Al2GaNb3N8 (Pm)

This crystal was modelled from Ga3Nb3N8 (P-6; itself made from Ge3N4 by substitution) by replacing 66.7% of the Ga by Al in an ordered pattern.

VASP relaxed the cell in LDA, with PBE PAW potentials (N, Al, Ga_d, Nb_sv), a 520 eV cutoff, Gaussian smearing of 0.02 eV. That geometry also served for the hybrid HSE06@PBE (GPAW). A copy was also relaxed with the machine-learned potential SevenNet-l3i5.

Computing times, on virtual CPUs of a shared server
Method | k-points | One run
LDA (VASP) | 4×4×8 | not given
HSE06@PBE (GPAW) | 2×2×4 | 3.5 min on 4 CPUs
SevenNet-l3i5 | n/a | 1.3 s on 1 CPU
One run is the wall time to compute the 14-atom cell from scratch, at fixed geometry with those k-points, plus any analysis of its bands, orbitals and charges, which differs between methods.

The HSE06@PBE k-mesh misses a band edge, which was reached by a step of 0.32 eV along the LDA bands.

data_Al2GaNb3N8
_symmetry_space_group_name_H-M 'Pm'
_symmetry_Int_Tables_number 6
_cell_length_a 8.242
_cell_length_b 3.255
_cell_length_c 8.262
_cell_angle_alpha 90
_cell_angle_beta 119.56
_cell_angle_gamma 90
loop_
_atom_site_label
_atom_site_fract_x
_atom_site_fract_y
_atom_site_fract_z
N1 0.3363 0.5 0.6704
N2 0.6709 0 0.3327
N3 0.329 0.5 0.3088
N4 0.2881 0 0.9785
N5 0.0173 0 0.3145
N6 0.9713 0.5 0.6607
N7 0.6892 0 0.7047
N8 0.6966 0.5 0.027
Ga1 0.4234 0 0.2537
Al1 0.7511 0 0.1682
Al2 0.8301 0 0.5765
Nb1 0.1611 0.5 0.3978
Nb2 0.2259 0.5 0.8356
Nb3 0.6096 0.5 0.7709

Property | LDA | HSE06@PBE | SevenNet-l3i5
Band gap (eV) | 0.45 | 1.98 | n/a
Formation energy (eV/atom) | −1.086 | n/a | −0.792
Volume per atom (Å³) | 13.77 | n/a | 14.59
Bulk modulus (GPa) | n/a | n/a | 136

In LDA the gap is indirect; the valence edge is mainly N p; the conduction edge is mainly Nb d.

At 0 K, SevenNet-l3i5 finds no imaginary vibration in a supercell of 56 atoms.